Relaxed structures: Nb4N5

In Nb4N5, one N atom in 20 (5-fold site) was replaced by C, O or P. All runs used one cell of 36 atoms, in which the atoms and the lattice relaxed.

Nb4N5 (I4/m), relaxed in r2SCAN+D3(BJ):
{"group": "I4/m", "cell": {"a": 6.858, "c": 4.264}, "sites": [["N", "2a", 0, 0, 0], ["N", "8h", 0.0926, 0.3071, 0.5], ["Nb", "8h", 0.1051, 0.2837, 0]]}

Nb4N5 (I4/m), relaxed in HSE06:
{"group": "I4/m", "cell": {"a": 6.838, "c": 4.251}, "sites": [["N", "2a", 0, 0, 0], ["N", "8h", 0.0922, 0.3075, 0.5], ["Nb", "8h", 0.1055, 0.2834, 0]]}

C substituting for N (5-fold site) in Nb4N5 (I4/m), 1 in 20, relaxed in r2SCAN:
36
Lattice="-0.0021 -6.8984 -4.2784 -0.0021 -6.8984 4.2784 -6.8915 -0.0021 4.2784" pbc="T T T"
N -0.651 -4.774 -2.15
N -2.136 -7.554 -2.144
Nb -0.724 -11.885 0
N -1.323 -9.714 0
N -4.092 -8.223 0
Nb -1.956 -7.606 0
N -6.881 -6.903 0
Nb -4.86 -6.147 0
C -2.797 -5.514 0
Nb -0.726 -4.939 0
N -1.312 -2.803 0
Nb -5.393 -11.064 2.134
N -3.447 -10.343 2.123
Nb -1.498 -9.63 2.134
N -6.26 -9.028 2.138
Nb -4.179 -8.401 2.139
N -2.136 -7.554 2.144
N -4.78 -6.26 2.146
Nb -2.743 -5.418 2.107
Nb -5.391 -4.165 2.145
Nb -1.496 -2.732 2.145
Nb -4.177 -1.503 2.139
Nb -2.745 -12.316 2.172
N -0.651 -4.774 2.15
N -3.445 -3.445 2.155
N -5.592 -10.992 4.278
Nb -6.187 -8.851 4.278
N -4.093 -8.233 4.278
Nb -1.955 -7.623 4.278
N -6.892 -6.894 4.278
Nb -4.914 -6.183 4.278
N -2.8 -5.598 4.278
N -5.553 -4.092 4.278
Nb -6.187 -1.935 4.278
N -6.26 -9.028 6.418
N -4.78 -6.26 6.411

C substituting for N (5-fold site) in Nb4N5 (I4/m), 1 in 20, relaxed in PBEsol:
36
Lattice="-0.0029 -6.8416 -4.2621 -0.0029 -6.8416 4.2621 -6.8362 -0.0029 4.2621" pbc="T T T"
N -2.101 -7.487 -2.135
N -0.641 -4.751 -2.138
Nb -0.717 -11.765 0
N -1.33 -9.636 0
N -4.057 -8.177 0
Nb -1.956 -7.543 0
N -0.004 -6.837 0
Nb -4.834 -6.112 0
C -2.778 -5.459 0
Nb -0.711 -4.886 0
N -1.32 -2.781 0
Nb -5.365 -10.971 2.127
N -3.422 -10.259 2.118
Nb -1.478 -9.554 2.126
N -6.211 -8.936 2.131
Nb -4.14 -8.32 2.13
N -2.101 -7.487 2.135
N -4.758 -6.21 2.136
Nb -2.719 -5.381 2.106
N -0.641 -4.751 2.138
Nb -5.362 -4.13 2.135
N -3.419 -3.418 2.144
Nb -1.475 -2.713 2.136
Nb -4.137 -1.478 2.132
Nb -2.722 -12.222 2.156
N -5.529 -10.899 4.262
Nb -6.137 -8.79 4.262
N -4.059 -8.182 4.262
Nb -1.956 -7.56 4.262
Nb -4.869 -6.136 4.262
N -2.783 -5.534 4.262
N -5.487 -4.054 4.262
Nb -6.134 -1.938 4.262
N -6.833 -0.008 4.262
N -6.211 -8.936 6.393
N -4.758 -6.21 6.388

C substituting for N (5-fold site) in Nb4N5 (I4/m), 1 in 20, relaxed in r2SCAN+D3(BJ):
36
Lattice="-0.0024 -6.8727 -4.267 -0.0024 -6.8727 4.267 -6.866 -0.0024 4.267" pbc="T T T"
N -2.122 -7.524 -2.138
N -0.647 -4.761 -2.144
Nb -0.722 -11.835 0
N -1.323 -9.68 0
N -4.075 -8.199 0
Nb -1.952 -7.578 0
N -6.856 -6.878 0
Nb -4.846 -6.128 0
C -2.788 -5.491 0
Nb -0.722 -4.919 0
N -1.314 -2.794 0
Nb -5.377 -11.023 2.129
N -3.435 -10.305 2.118
Nb -1.492 -9.595 2.129
N -6.238 -8.99 2.133
Nb -4.164 -8.367 2.133
N -2.122 -7.524 2.138
N -4.769 -6.239 2.14
Nb -2.732 -5.4 2.103
N -0.647 -4.761 2.144
Nb -5.374 -4.15 2.138
N -3.432 -3.432 2.149
Nb -1.49 -2.722 2.138
Nb -4.161 -1.494 2.134
Nb -2.735 -12.273 2.164
N -5.565 -10.949 4.267
Nb -6.164 -8.82 4.267
N -4.076 -8.207 4.267
Nb -1.95 -7.594 4.267
N -6.867 -6.869 4.267
Nb -4.894 -6.16 4.267
N -2.793 -5.57 4.267
N -5.528 -4.074 4.267
Nb -6.163 -1.932 4.267
N -6.238 -8.99 6.401
N -4.769 -6.239 6.394

C substituting for N (5-fold site) in Nb4N5 (I4/m), 1 in 20, relaxed in HSE06:
36
Lattice="-0.0034 -6.8534 -4.2545 -0.0034 -6.8534 4.2545 -6.8458 -0.0034 4.2545" pbc="T T T"
N -2.122 -7.502 -2.133
N -0.643 -4.745 -2.137
Nb -0.729 -11.808 0
N -1.317 -9.658 0
N -4.063 -8.17 0
Nb -1.941 -7.557 0
N -6.832 -6.858 0
Nb -4.823 -6.103 0
C -2.782 -5.47 0
Nb -0.725 -4.907 0
N -1.307 -2.791 0
Nb -5.358 -10.995 2.123
N -3.425 -10.277 2.11
Nb -1.492 -9.566 2.123
N -6.227 -8.97 2.126
Nb -4.158 -8.348 2.129
N -2.122 -7.502 2.133
N -4.753 -6.226 2.133
Nb -2.724 -5.387 2.099
N -0.643 -4.745 2.137
Nb -5.354 -4.142 2.131
N -3.421 -3.423 2.144
Nb -1.488 -2.712 2.131
Nb -4.154 -1.494 2.125
Nb -2.728 -12.241 2.156
N -5.555 -10.918 4.254
Nb -6.147 -8.795 4.254
N -4.062 -8.182 4.254
Nb -1.939 -7.574 4.254
N -6.847 -6.849 4.254
Nb -4.879 -6.139 4.254
N -2.791 -5.557 4.254
N -5.516 -4.059 4.254
Nb -6.147 -1.925 4.254
N -6.227 -8.97 6.383
N -4.753 -6.226 6.376

O substituting for N (5-fold site) in Nb4N5 (I4/m), 1 in 20, relaxed in r2SCAN:
36
Lattice="0.0021 -6.8694 -4.2869 0.0021 -6.8694 4.2869 -6.897 0.0021 4.2869" pbc="T T T"
N -2.121 -7.487 -2.132
N -0.652 -4.751 -2.132
Nb -0.718 -11.727 0
N -1.324 -9.647 0
N -4.086 -8.188 0
Nb -1.966 -7.652 0
N -0.009 -6.912 0
Nb -5.036 -6.18 0
O -2.791 -5.595 0
Nb -0.624 -4.929 0
N -1.319 -2.799 0
Nb -2.706 -12.24 2.029
Nb -5.417 -11.034 2.118
Nb -1.498 -9.574 2.15
N -6.25 -8.985 2.14
Nb -4.159 -8.347 2.137
N -2.121 -7.487 2.132
N -4.743 -6.223 2.122
N -0.652 -4.751 2.132
N -3.452 -3.441 2.129
Nb -1.5 -2.704 2.137
Nb -4.161 -1.478 2.15
N -3.45 -10.31 2.158
Nb -5.419 -4.165 2.169
Nb -2.708 -5.371 2.258
N -5.571 -10.96 4.287
Nb -6.128 -8.842 4.287
N -4.086 -8.181 4.287
Nb -1.968 -7.593 4.287
N -0.03 -6.859 4.287
Nb -4.983 -6.147 4.287
N -2.822 -5.495 4.287
N -5.543 -4.05 4.287
Nb -6.168 -1.951 4.287
N -6.25 -8.985 6.434
N -4.743 -6.223 6.452

O substituting for N (5-fold site) in Nb4N5 (I4/m), 1 in 20, relaxed in PBEsol:
36
Lattice="0.0021 -6.8155 -4.2678 0.0021 -6.8155 4.2678 -6.8427 0.0021 4.2678" pbc="T T T"
N -2.087 -7.43 -2.123
N -0.637 -4.731 -2.128
Nb -0.707 -11.636 0
N -1.33 -9.573 0
N -4.056 -8.139 0
Nb -1.948 -7.578 0
N -0.003 -6.838 0
Nb -4.984 -6.136 0
O -2.79 -5.531 0
Nb -0.646 -4.869 0
N -1.334 -2.783 0
Nb -2.69 -12.153 2.035
Nb -5.375 -10.94 2.121
N -3.418 -10.226 2.145
Nb -1.468 -9.503 2.137
N -6.202 -8.894 2.132
Nb -4.127 -8.271 2.128
N -2.087 -7.43 2.123
N -4.725 -6.176 2.117
N -0.637 -4.731 2.128
Nb -5.377 -4.124 2.147
N -3.421 -3.41 2.123
Nb -1.47 -2.687 2.131
Nb -4.129 -1.456 2.14
Nb -2.692 -5.337 2.233
N -5.505 -10.872 4.268
Nb -6.097 -8.774 4.268
N -4.052 -8.137 4.268
Nb -1.963 -7.53 4.268
N -0.025 -6.812 4.268
Nb -4.923 -6.107 4.268
N -2.795 -5.443 4.268
N -5.498 -4.035 4.268
Nb -6.124 -1.957 4.268
N -6.202 -8.894 6.404
N -4.725 -6.176 6.418

O substituting for N (5-fold site) in Nb4N5 (I4/m), 1 in 20, relaxed in r2SCAN+D3(BJ):
36
Lattice="0.0026 -6.8444 -4.2749 0.0026 -6.8444 4.2749 -6.8712 0.0026 4.2749" pbc="T T T"
N -2.106 -7.458 -2.126
N -0.646 -4.739 -2.128
Nb -0.714 -11.686 0
N -1.323 -9.612 0
N -4.068 -8.163 0
Nb -1.959 -7.621 0
N -0.008 -6.885 0
Nb -5.012 -6.156 0
O -2.786 -5.567 0
Nb -0.627 -4.907 0
N -1.32 -2.791 0
Nb -2.695 -12.196 2.028
Nb -5.397 -10.994 2.113
Nb -1.488 -9.539 2.143
N -6.227 -8.946 2.134
Nb -4.143 -8.315 2.131
N -2.106 -7.458 2.126
N -4.731 -6.202 2.118
N -0.646 -4.739 2.128
N -3.439 -3.428 2.121
Nb -1.491 -2.695 2.132
Nb -4.145 -1.471 2.143
N -3.436 -10.272 2.154
Nb -2.698 -5.352 2.247
Nb -5.4 -4.149 2.162
N -5.544 -10.917 4.275
Nb -6.106 -8.81 4.275
N -4.068 -8.156 4.275
Nb -1.963 -7.565 4.275
N -0.028 -6.835 4.275
Nb -4.96 -6.124 4.275
N -2.811 -5.473 4.275
N -5.519 -4.035 4.275
Nb -6.145 -1.945 4.275
N -6.227 -8.946 6.416
N -4.731 -6.202 6.432

O substituting for N (5-fold site) in Nb4N5 (I4/m), 1 in 20, relaxed in HSE06:
36
Lattice="0.0031 -6.8237 -4.2655 0.0031 -6.8237 4.2655 -6.8547 0.0031 4.2655" pbc="T T T"
N -2.105 -7.428 -2.119
N -0.66 -4.727 -2.12
Nb -0.717 -11.646 0
N -1.318 -9.581 0
N -4.048 -8.134 0
Nb -1.958 -7.599 0
N -0.006 -6.885 0
Nb -5 -6.126 0
O -2.755 -5.564 0
Nb -0.571 -4.899 0
N -1.289 -2.775 0
Nb -2.687 -12.157 2.001
Nb -5.417 -10.974 2.079
Nb -1.506 -9.515 2.134
N -6.218 -8.928 2.127
Nb -4.122 -8.297 2.121
N -2.105 -7.428 2.119
N -4.717 -6.187 2.107
N -0.66 -4.727 2.12
N -3.442 -3.423 2.109
Nb -1.51 -2.691 2.132
Nb -4.125 -1.473 2.144
N -3.439 -10.247 2.156
Nb -5.42 -4.15 2.187
Nb -2.69 -5.334 2.265
N -5.546 -10.879 4.266
Nb -6.072 -8.794 4.266
N -4.054 -8.122 4.266
Nb -1.958 -7.535 4.266
N -0.031 -6.809 4.266
Nb -4.948 -6.093 4.266
N -2.811 -5.44 4.266
N -5.455 -3.996 4.266
Nb -6.122 -1.922 4.266
N -6.218 -8.928 6.404
N -4.717 -6.187 6.424

P substituting for N (5-fold site) in Nb4N5 (I4/m), 1 in 20, relaxed in r2SCAN:
36
Lattice="-0.035 -6.8889 -4.3321 -0.035 -6.8889 4.3321 -6.9465 -0.035 4.3321" pbc="T T T"
N -2.181 -7.567 -2.173
N -0.641 -4.768 -2.177
Nb -0.773 -11.809 0
N -1.374 -9.675 0
N -4.157 -8.234 0
Nb -2.041 -7.582 0
Nb -5.152 -6.272 0
P -2.983 -5.16 0
Nb -0.618 -4.939 0
N -1.295 -2.789 0
Nb -2.743 -12.339 2.025
Nb -5.481 -11.088 2.113
N -3.517 -10.338 2.074
Nb -1.565 -9.622 2.122
Nb -4.246 -8.404 2.14
N -6.338 -9.058 2.168
N -2.181 -7.567 2.173
N -4.84 -6.28 2.174
N -0.641 -4.768 2.177
Nb -5.446 -4.199 2.219
Nb -1.53 -2.733 2.21
Nb -4.211 -1.515 2.192
Nb -2.708 -5.451 2.307
N -3.482 -3.45 2.258
N -5.725 -11.026 4.332
Nb -6.237 -8.912 4.332
N -4.175 -8.267 4.332
Nb -2.058 -7.669 4.332
N -6.977 -6.963 4.332
N -0.126 -6.932 4.332
Nb -5.026 -6.22 4.332
N -2.883 -5.595 4.332
N -5.547 -4.102 4.332
Nb -6.219 -1.998 4.332
N -6.338 -9.058 6.496
N -4.84 -6.28 6.491

P substituting for N (5-fold site) in Nb4N5 (I4/m), 1 in 20, relaxed in PBEsol:
36
Lattice="-0.0312 -6.8338 -4.3107 -0.0312 -6.8338 4.3107 -6.8882 -0.0312 4.3107" pbc="T T T"
N -2.142 -7.503 -2.16
N -0.634 -4.75 -2.167
Nb -0.757 -11.714 0
N -1.376 -9.595 0
N -4.121 -8.185 0
Nb -2.045 -7.52 0
Nb -5.084 -6.222 0
P -2.972 -5.041 0
Nb -0.604 -4.894 0
N -1.302 -2.776 0
Nb -2.727 -12.254 2.025
Nb -5.443 -10.995 2.112
N -3.482 -10.257 2.068
Nb -1.531 -9.545 2.115
Nb -4.201 -8.331 2.14
N -6.284 -8.966 2.158
N -2.142 -7.503 2.16
N -4.81 -6.233 2.162
N -0.634 -4.75 2.167
Nb -5.411 -4.161 2.198
N -3.451 -3.423 2.242
Nb -1.5 -2.711 2.196
Nb -4.17 -1.497 2.171
Nb -2.695 -5.421 2.286
N -5.654 -10.934 4.311
Nb -6.196 -8.832 4.311
N -4.133 -8.219 4.311
Nb -2.041 -7.6 4.311
N -6.917 -6.896 4.311
N -0.11 -6.879 4.311
Nb -4.955 -6.17 4.311
N -2.85 -5.529 4.311
N -5.477 -4.072 4.311
Nb -6.167 -2.003 4.311
N -6.284 -8.966 6.464
N -4.81 -6.233 6.46

P substituting for N (5-fold site) in Nb4N5 (I4/m), 1 in 20, relaxed in r2SCAN+D3(BJ):
36
Lattice="-0.0346 -6.8638 -4.3191 -0.0346 -6.8638 4.3191 -6.9196 -0.0347 4.3191" pbc="T T T"
N -2.167 -7.537 -2.166
N -0.636 -4.755 -2.171
Nb -0.77 -11.766 0
N -1.371 -9.639 0
N -4.139 -8.209 0
Nb -2.044 -7.553 0
Nb -5.126 -6.25 0
P -2.976 -5.124 0
Nb -0.617 -4.923 0
N -1.292 -2.781 0
Nb -2.733 -12.298 2.024
Nb -5.46 -11.048 2.111
N -3.503 -10.301 2.067
Nb -1.556 -9.586 2.118
Nb -4.229 -8.373 2.139
N -6.316 -9.021 2.162
N -2.167 -7.537 2.166
N -4.827 -6.26 2.167
N -0.636 -4.755 2.171
Nb -5.426 -4.184 2.208
Nb -1.521 -2.722 2.201
Nb -4.195 -1.509 2.18
Nb -2.699 -5.434 2.295
N -3.469 -3.437 2.252
N -5.699 -10.984 4.319
Nb -6.216 -8.874 4.319
N -4.156 -8.245 4.319
Nb -2.052 -7.641 4.319
N -6.951 -6.937 4.319
N -0.125 -6.907 4.319
Nb -4.999 -6.195 4.319
N -2.872 -5.571 4.319
N -5.523 -4.087 4.319
Nb -6.191 -1.995 4.319
N -6.316 -9.021 6.476
N -4.827 -6.26 6.471

P substituting for N (5-fold site) in Nb4N5 (I4/m), 1 in 20, relaxed in HSE06:
36
Lattice="-0.0352 -6.8435 -4.3088 -0.0352 -6.8435 4.3088 -6.8982 -0.0353 4.3088" pbc="T T T"
N -2.163 -7.512 -2.161
N -0.635 -4.741 -2.167
Nb -0.769 -11.733 0
N -1.366 -9.613 0
N -4.123 -8.189 0
Nb -2.041 -7.537 0
Nb -5.116 -6.23 0
P -2.968 -5.102 0
Nb -0.605 -4.914 0
N -1.284 -2.775 0
Nb -2.719 -12.26 2.014
Nb -5.452 -11.021 2.098
N -3.498 -10.274 2.066
Nb -1.561 -9.557 2.111
Nb -4.215 -8.35 2.128
N -6.3 -8.999 2.156
N -2.163 -7.512 2.161
N -4.806 -6.243 2.162
N -0.635 -4.741 2.167
Nb -5.417 -4.178 2.211
N -3.462 -3.43 2.243
Nb -1.526 -2.714 2.198
Nb -4.18 -1.507 2.181
Nb -2.684 -5.417 2.295
N -5.684 -10.949 4.309
Nb -6.187 -8.852 4.309
N -4.138 -8.215 4.309
Nb -2.053 -7.615 4.309
N -6.931 -6.923 4.309
N -0.128 -6.888 4.309
Nb -4.99 -6.173 4.309
N -2.864 -5.546 4.309
N -5.501 -4.069 4.309
Nb -6.168 -1.983 4.309
N -6.3 -8.999 6.462
N -4.806 -6.243 6.456
